Relaxed structures: Cs2MnCl6

One point defect at a time was put into Cs2MnCl6: Cl vacancy; Cs vacancy; Mn interstitial. The perfect cell has 36 atoms. Its lattice was held, and the atoms relaxed.

Cs2MnCl6 (Fm-3m), spin-polarized, relaxed in r2SCAN:
{"group": "Fm-3m", "cell": {"a": 10.277}, "sites": [["Cl", "24e", 0, 0, 0.2226], ["Cs", "8c", 0.25, 0.25, 0.25], ["Mn", "4a", 0, 0, 0]]}

Cs2MnCl6 (Fm-3m), spin-polarized, relaxed in r2SCAN+rVV10:
{"group": "Fm-3m", "cell": {"a": 10.083}, "sites": [["Cl", "24e", 0, 0, 0.2267], ["Cs", "8c", 0.25, 0.25, 0.25], ["Mn", "4a", 0, 0, 0]]}

A neutral Cl vacancy in Cs2MnCl6 (Fm-3m), 36-atom cell, spin-polarized, relaxed in r2SCAN:
{"group": "P4mm", "cell": {"a": 10.277, "c": 10.277}, "sites": [["Cl", "1a", 0, 0, 0.2213], ["Cl", "1a", 0, 0, 0.7759], ["Cl", "1b", 0.5, 0.5, 0.7503], ["Cl", "2c", 0, 0.5, 0.2759], ["Cl", "2c", 0, 0.5, 0.7211], ["Cl", "4e", 0, 0.2225, 0.9984], ["Cl", "4e", 0, 0.2773, 0.5001], ["Cl", "4f", 0.2227, 0.5, 0.4975], ["Cl", "4f", 0.2799, 0.5, 0.0155], ["Cs", "4d", 0.2448, 0.2448, 0.251], ["Cs", "4d", 0.2539, 0.2539, 0.7523], ["Mn", "1a", 0, 0, 0.9974], ["Mn", "1b", 0.5, 0.5, 0.982], ["Mn", "2c", 0, 0.5, 0.4984]]}

A neutral Cl vacancy in Cs2MnCl6 (Fm-3m), 36-atom cell, spin-polarized, relaxed in PBEsol:
{"group": "P4mm", "cell": {"a": 10.121, "c": 10.121}, "sites": [["Cl", "1a", 0, 0, 0.2224], ["Cl", "1a", 0, 0, 0.775], ["Cl", "1b", 0.5, 0.5, 0.7496], ["Cl", "2c", 0, 0.5, 0.2749], ["Cl", "2c", 0, 0.5, 0.7221], ["Cl", "4e", 0, 0.2235, 0.9986], ["Cl", "4e", 0, 0.2763, 0.5001], ["Cl", "4f", 0.2238, 0.5, 0.4975], ["Cl", "4f", 0.2793, 0.5, 0.0154], ["Cs", "4d", 0.2447, 0.2447, 0.2513], ["Cs", "4d", 0.2537, 0.2537, 0.7522], ["Mn", "1a", 0, 0, 0.9974], ["Mn", "1b", 0.5, 0.5, 0.9815], ["Mn", "2c", 0, 0.5, 0.4984]]}

A neutral Cl vacancy in Cs2MnCl6 (Fm-3m), 36-atom cell, spin-polarized, relaxed in r2SCAN+rVV10:
{"group": "P4mm", "cell": {"a": 10.083, "c": 10.083}, "sites": [["Cl", "1a", 0, 0, 0.2261], ["Cl", "1a", 0, 0, 0.7727], ["Cl", "1b", 0.5, 0.5, 0.7446], ["Cl", "2c", 0, 0.5, 0.2724], ["Cl", "2c", 0, 0.5, 0.7256], ["Cl", "4e", 0, 0.2265, 0.9992], ["Cl", "4e", 0, 0.2733, 0.5007], ["Cl", "4f", 0.2267, 0.5, 0.4981], ["Cl", "4f", 0.2759, 0.5, 0.0133], ["Cs", "4d", 0.2461, 0.2461, 0.2514], ["Cs", "4d", 0.2532, 0.2532, 0.7524], ["Mn", "1a", 0, 0, 0.9983], ["Mn", "1b", 0.5, 0.5, 0.9799], ["Mn", "2c", 0, 0.5, 0.499]]}

A neutral Cs vacancy in Cs2MnCl6 (Fm-3m), 36-atom cell, spin-polarized, relaxed in r2SCAN:
{"group": "P-43m", "cell": {"a": 10.277}, "sites": [["Cl", "12i", 0.0302, 0.2515, 0.7485], ["Cl", "12i", 0.2513, 0.2513, 0.5258], ["Cs", "1b", 0.5, 0.5, 0.5], ["Cs", "3c", 0, 0.5, 0.5], ["Cs", "3d", 0, 0, 0.5], ["Mn", "4e", 0.2505, 0.2505, 0.7495]]}

A neutral Cs vacancy in Cs2MnCl6 (Fm-3m), 36-atom cell, spin-polarized, relaxed in PBEsol:
{"group": "P-43m", "cell": {"a": 10.121}, "sites": [["Cl", "12i", 0.0294, 0.2519, 0.7481], ["Cl", "12i", 0.2516, 0.2516, 0.5247], ["Cs", "1b", 0.5, 0.5, 0.5], ["Cs", "3c", 0, 0.5, 0.5], ["Cs", "3d", 0, 0, 0.5], ["Mn", "4e", 0.2507, 0.2507, 0.7493]]}

A neutral Cs vacancy in Cs2MnCl6 (Fm-3m), 36-atom cell, spin-polarized, relaxed in r2SCAN+rVV10:
{"group": "P-43m", "cell": {"a": 10.083}, "sites": [["Cl", "12i", 0.0246, 0.2497, 0.7503], ["Cl", "12i", 0.2501, 0.2501, 0.5232], ["Cs", "1b", 0.5, 0.5, 0.5], ["Cs", "3c", 0, 0.5, 0.5], ["Cs", "3d", 0, 0, 0.5], ["Mn", "4e", 0.249, 0.249, 0.751]]}

A neutral Mn interstitial in Cs2MnCl6 (Fm-3m), 36-atom cell, spin-polarized, relaxed in r2SCAN:
{"group": "Pm-3m", "cell": {"a": 10.277}, "sites": [["Cl", "6e", 0, 0, 0.2225], ["Cl", "6f", 0.2625, 0.5, 0.5], ["Cl", "12h", 0, 0.2786, 0.5], ["Cs", "8g", 0.2486, 0.2486, 0.2486], ["Mn", "1a", 0, 0, 0], ["Mn", "1b", 0.5, 0.5, 0.5], ["Mn", "3c", 0, 0.5, 0.5]]}

A neutral Mn interstitial in Cs2MnCl6 (Fm-3m), 36-atom cell, spin-polarized, relaxed in PBEsol:
{"group": "Pm-3m", "cell": {"a": 10.121}, "sites": [["Cl", "6e", 0, 0, 0.2235], ["Cl", "6f", 0.2619, 0.5, 0.5], ["Cl", "12h", 0, 0.2779, 0.5], ["Cs", "8g", 0.2488, 0.2488, 0.2488], ["Mn", "1a", 0, 0, 0], ["Mn", "1b", 0.5, 0.5, 0.5], ["Mn", "3c", 0, 0.5, 0.5]]}

A neutral Mn interstitial in Cs2MnCl6 (Fm-3m), 36-atom cell, spin-polarized, relaxed in r2SCAN+rVV10:
{"group": "Pm-3m", "cell": {"a": 10.083}, "sites": [["Cl", "6e", 0, 0, 0.2265], ["Cl", "6f", 0.2597, 0.5, 0.5], ["Cl", "12h", 0, 0.274, 0.5], ["Cs", "8g", 0.2482, 0.2482, 0.2482], ["Mn", "1a", 0, 0, 0], ["Mn", "1b", 0.5, 0.5, 0.5], ["Mn", "3c", 0, 0.5, 0.5]]}
